Relaxed structures: AgZnGa

In AgZnGa, a fraction x of the Ga atoms was replaced by In. Every composition used one cell of 12 atoms with 4 of these sites, and the atoms and the lattice relaxed.

AgZnGa (P3m1), relaxed in PBEsol (our DFT code):
{"group": "P3m1", "cell": {"a": 2.904, "c": 6.537}, "sites": [["Ag", "1a", 0, 0, 0.9998], ["Ga", "1c", "2/3", "1/3", 0.3412], ["Zn", "1b", "1/3", "2/3", 0.6727]]}

AgZnGa (P3m1), relaxed in BEEF-vdW (VASP):
{"group": "P3m1", "cell": {"a": 3.029, "c": 6.697}, "sites": [["Ag", "1a", 0, 0, 0.9994], ["Ga", "1c", "2/3", "1/3", 0.3427], ["Zn", "1b", "1/3", "2/3", 0.6716]]}

AgZnGa (P3m1), relaxed in r2SCAN (our DFT code):
{"group": "P3m1", "cell": {"a": 2.916, "c": 6.612}, "sites": [["Ag", "1b", "1/3", "2/3", 0.0007], ["Ga", "1a", 0, 0, 0.6576], ["Zn", "1c", "2/3", "1/3", 0.328]]}

AgZnGa (P3m1), relaxed in HSE06 (our DFT code):
{"group": "P3m1", "cell": {"a": 2.947, "c": 6.688}, "sites": [["Ag", "1a", 0, 0, 0.0003], ["Ga", "1c", "2/3", "1/3", 0.3407], ["Zn", "1b", "1/3", "2/3", 0.6727]]}

AgZnGa (P3m1), relaxed in HSE03 (our DFT code):
{"group": "P3m1", "cell": {"a": 2.951, "c": 6.694}, "sites": [["Ag", "1a", 0, 0, 0.0002], ["Ga", "1c", "2/3", "1/3", 0.3406], ["Zn", "1b", "1/3", "2/3", 0.6729]]}

AgZnGa (P3m1), relaxed in LDA (SIESTA):
{"group": "P3m1", "cell": {"a": 2.858, "c": 6.49}, "sites": [["Ag", "1a", 0, 0, 0.9982], ["Ga", "1c", "2/3", "1/3", 0.3423], ["Zn", "1b", "1/3", "2/3", 0.6732]]}

Ag4Zn4InGa3 (P3m1), unstable to distortion according to a learned potential, relaxed in r2SCAN (our DFT code):
{"group": "P3m1", "cell": {"a": 5.959, "c": 6.618}, "sites": [["Ag", "1c", "2/3", "1/3", 0.9887], ["Ag", "3d", 0.1683, 0.3366, 0.0097], ["Ga", "3d", 0.0019, 0.501, 0.6592], ["In", "1a", 0, 0, 0.6544], ["Zn", "1b", "1/3", "2/3", 0.3331], ["Zn", "3d", 0.3536, 0.1768, 0.3208]]}

Ag2Zn2InGa (Pm), relaxed in PBEsol (our DFT code) (doubtful: the result may have an error that comes from the set-up or the analysis):
{"group": "Pm", "cell": {"a": 5.294, "b": 2.945, "c": 6.629, "beta": 91.76}, "sites": [["Ag", "1a", 0.0105, 0, 0.0047], ["Ag", "1b", 0.5002, 0.5, 0.9807], ["Ga", "1b", 0.1738, 0.5, 0.3389], ["In", "1a", 0.6689, 0, 0.3417], ["Zn", "1a", 0.3027, 0, 0.6727], ["Zn", "1b", 0.844, 0.5, 0.6887]]}

Ag2Zn2InGa (Pm), relaxed in BEEF-vdW (VASP) (doubtful: the result may have an error that comes from the set-up or the analysis):
{"group": "Pm", "cell": {"a": 5.482, "b": 3.067, "c": 6.866, "beta": 91.09}, "sites": [["Ag", "1a", 0.4995, 0, 0.9803], ["Ag", "1b", 0.0105, 0.5, 0.0041], ["Ga", "1a", 0.1704, 0, 0.34], ["In", "1b", 0.6666, 0.5, 0.3412], ["Zn", "1a", 0.8463, 0, 0.6891], ["Zn", "1b", 0.3068, 0.5, 0.6729]]}

Ag2Zn2InGa (Pm), relaxed in r2SCAN (our DFT code):
{"group": "Pm", "cell": {"a": 5.382, "b": 2.952, "c": 6.677, "beta": 92.12}, "sites": [["Ag", "1a", 0.0118, 0, 0.0073], ["Ag", "1b", 0.5031, 0.5, 0.9761], ["Ga", "1b", 0.1748, 0.5, 0.3411], ["In", "1a", 0.6667, 0, 0.3425], ["Zn", "1a", 0.2944, 0, 0.6723], ["Zn", "1b", 0.8492, 0.5, 0.6881]]}

Ag2Zn2InGa (Pm), relaxed in HSE06 (our DFT code):
{"group": "Pm", "cell": {"a": 5.395, "b": 2.988, "c": 6.774, "beta": 92.16}, "sites": [["Ag", "1a", 0.011, 0, 0.004], ["Ag", "1b", 0.4989, 0.5, 0.9831], ["Ga", "1b", 0.1766, 0.5, 0.339], ["In", "1a", 0.6725, 0, 0.34], ["Zn", "1a", 0.3035, 0, 0.6723], ["Zn", "1b", 0.8374, 0.5, 0.6891]]}

Ag2Zn2InGa (Pm), relaxed in HSE03 (our DFT code):
{"group": "Pm", "cell": {"a": 5.398, "b": 2.995, "c": 6.781, "beta": 92.03}, "sites": [["Ag", "1a", 0.499, 0, 0.9829], ["Ag", "1b", 0.0109, 0.5, 0.0039], ["Ga", "1a", 0.1757, 0, 0.339], ["In", "1b", 0.6717, 0.5, 0.3399], ["Zn", "1a", 0.8383, 0, 0.6891], ["Zn", "1b", 0.3043, 0.5, 0.6725]]}

Ag2Zn2InGa (Pm), relaxed in LDA (SIESTA) (doubtful: the result may have an error that comes from the set-up or the analysis):
{"group": "Pm", "cell": {"a": 5.206, "b": 2.903, "c": 6.572, "beta": 91.63}, "sites": [["Ag", "1a", 0.0101, 0, 0.0052], ["Ag", "1b", 0.5034, 0.5, 0.9773], ["Ga", "1b", 0.1705, 0.5, 0.3402], ["In", "1a", 0.6646, 0, 0.3434], ["Zn", "1a", 0.2995, 0, 0.6739], ["Zn", "1b", 0.852, 0.5, 0.6874]]}

Ag4Zn4In3Ga (P3m1), relaxed in r2SCAN (our DFT code):
{"group": "P3m1", "cell": {"a": 6.161, "c": 6.699}, "sites": [["Ag", "1c", "2/3", "1/3", 0.0286], ["Ag", "3d", 0.1646, 0.3293, 0.0052], ["Ga", "1a", 0, 0, 0.665], ["In", "3d", 0.5008, 0.0017, 0.6573], ["Zn", "1b", "1/3", "2/3", 0.3056], ["Zn", "3d", 0.307, 0.1535, 0.3194]]}

AgZnIn (P3m1), relaxed in PBEsol (our DFT code):
{"group": "P3m1", "cell": {"a": 3.095, "c": 6.692}, "sites": [["Ag", "1b", "1/3", "2/3", 0.9871], ["In", "1a", 0, 0, 0.3388], ["Zn", "1c", "2/3", "1/3", 0.6878]]}

AgZnIn (P3m1), relaxed in BEEF-vdW (VASP):
{"group": "P3m1", "cell": {"a": 3.217, "c": 6.955}, "sites": [["Ag", "1a", 0, 0, 0.9866], ["In", "1c", "2/3", "1/3", 0.3389], ["Zn", "1b", "1/3", "2/3", 0.6881]]}

AgZnIn (P3m1), relaxed in HSE06 (our DFT code):
{"group": "P3m1", "cell": {"a": 3.15, "c": 6.833}, "sites": [["Ag", "1a", 0, 0, 0.988], ["In", "1b", "1/3", "2/3", 0.3382], ["Zn", "1c", "2/3", "1/3", 0.6875]]}

AgZnIn (P3m1), relaxed in HSE03 (our DFT code):
{"group": "P3m1", "cell": {"a": 3.155, "c": 6.841}, "sites": [["Ag", "1a", 0, 0, 0.9878], ["In", "1c", "2/3", "1/3", 0.3382], ["Zn", "1b", "1/3", "2/3", 0.6877]]}

AgZnIn (P3m1), relaxed in LDA (SIESTA):
{"group": "P3m1", "cell": {"a": 3.037, "c": 6.633}, "sites": [["Ag", "1a", 0, 0, 0.9863], ["In", "1c", "2/3", "1/3", 0.3398], ["Zn", "1b", "1/3", "2/3", 0.6876]]}
